Relaxed structures: CrAsSe

One point defect at a time was put into CrAsSe: Cr vacancy; As interstitial. The perfect cell has 24 atoms. Its lattice was held, and the atoms relaxed.

CrAsSe (Pca21), spin-polarized, relaxed in r2SCAN:
{"group": "Pca2_1", "cell": {"a": 6.119, "b": 6.137, "c": 6.113}, "sites": [["As", "4a", 0.1178, 0.1311, 0.3819], ["Cr", "4a", 0.0015, 0.2477, 0.0001], ["Se", "4a", 0.1113, 0.6385, 0.1104]]}

A neutral Cr vacancy in CrAsSe (Pca21), 24-atom cell, spin-polarized, relaxed in r2SCAN:
23
Lattice="-6.1191 0 -6.1131 6.1191 0 -6.1131 0 -6.137 -6.1131" pbc="T T T"
As 0.829 -5.428 -15.675
Se -0.696 -3.869 -14.665
As -3.471 -5.42 -13.065
As 2.357 -5.256 -12.936
Cr -0.02 -4.605 -12.268
Se -2.406 -3.885 -11.551
Se 0.651 -2.197 -11.556
Se 3.763 -3.882 -11.532
As 0.669 -5.28 -9.914
As -2.36 -0.766 -9.917
Cr -3.034 -4.577 -9.171
Cr 3.013 -4.571 -9.236
Cr -0.075 -1.552 -9.16
Se -0.698 -3.92 -8.467
Se -3.738 -2.193 -8.499
Se 2.33 -2.214 -8.494
As 5.287 -1.036 -6.957
As -0.732 -0.855 -6.777
Cr -3.072 -1.55 -6.081
Cr 3.011 -1.476 -6.116
Se 0.716 -2.234 -5.408
As -2.353 -0.796 -3.77
Cr 0.022 -1.479 -3.115

A neutral Cr vacancy in CrAsSe (Pca21), 24-atom cell, spin-polarized, relaxed in PBEsol:
23
Lattice="-6.0193 0 -6.0129 6.0193 0 -6.0129 0 -6.0405 -6.0129" pbc="T T T"
As 0.856 -5.387 -15.391
Se -0.698 -3.777 -14.422
As -3.388 -5.365 -12.893
As 2.301 -5.18 -12.745
Cr -0.043 -4.52 -12.086
Se -2.353 -3.794 -11.343
Se 3.73 -3.782 -11.331
Se 0.643 -2.189 -11.344
As 0.684 -5.211 -9.778
As -2.298 -0.727 -9.774
Cr 2.979 -4.481 -9.09
Cr -2.987 -4.491 -9.028
Cr -0.071 -1.539 -9.006
Se -0.701 -3.854 -8.301
Se -3.691 -2.17 -8.336
Se 2.271 -2.196 -8.334
As 5.159 -1.034 -6.877
As -0.755 -0.833 -6.672
Cr -3.05 -1.519 -5.976
Cr 2.952 -1.456 -6.02
Se 0.72 -2.236 -5.292
As -2.293 -0.758 -3.721
Cr 0.031 -1.458 -3.056

A neutral As interstitial in CrAsSe (Pca21), 24-atom cell, spin-polarized, relaxed in r2SCAN:
25
Lattice="-6.1191 0 -6.1131 6.1191 0 -6.1131 0 -6.137 -6.1131" pbc="T T T"
As 0.512 -5.313 -16.013
Se -0.747 -3.865 -14.541
As -3.864 -5.381 -12.967
As 2.15 -5.384 -12.675
Cr -0.075 -4.556 -12.18
Se -2.354 -3.873 -11.7
Se 3.69 -3.906 -11.518
Se 0.63 -2.191 -11.533
As 0.811 -5.394 -9.966
Cr -1.502 -5.082 -9.85
As -2.297 -0.801 -9.91
Cr 2.999 -4.639 -9.159
Cr -0.005 -1.465 -9.117
As -3.539 -4.646 -8.84
Se 2.319 -2.226 -8.469
Se -3.856 -2.065 -8.489
Se -0.757 -3.553 -8.196
As 5.359 -0.721 -6.874
As -0.774 -0.726 -6.793
Cr -3.128 -1.573 -6.174
Cr -0.007 -4.554 -6.106
Cr 3.063 -1.526 -6.109
Se 0.662 -2.2 -5.426
As -2.314 -1.117 -3.939
Cr -0.041 -1.487 -3.07

A neutral As interstitial in CrAsSe (Pca21), 24-atom cell, spin-polarized, relaxed in PBEsol (doubtful):
25
Lattice="-6.0193 0 -6.0129 6.0193 0 -6.0129 0 -6.0405 -6.0129" pbc="T T T"
As 0.446 -5.242 -15.774
Se -0.722 -3.74 -14.244
As -3.835 -5.317 -12.758
As 2.053 -5.332 -12.472
Cr -0.113 -4.502 -11.865
Se -2.342 -3.794 -11.465
Se 3.647 -3.837 -11.341
Se 0.631 -2.174 -11.333
As 0.911 -5.339 -9.802
As -2.215 -0.78 -9.788
Cr -1.411 -5.012 -9.627
Cr 3.033 -4.546 -8.979
Cr -0.005 -1.455 -9
As -3.499 -4.541 -8.733
Se 2.275 -2.207 -8.302
Se -3.861 -2.055 -8.342
Se -0.572 -3.529 -8.091
As 5.226 -0.665 -6.826
As -0.781 -0.69 -6.735
Cr -3.094 -1.571 -6.098
Cr -0.043 -4.487 -6.003
Cr 2.988 -1.505 -6.015
Se 0.64 -2.193 -5.308
As -2.295 -1.111 -3.89
Cr -0.077 -1.393 -3.056
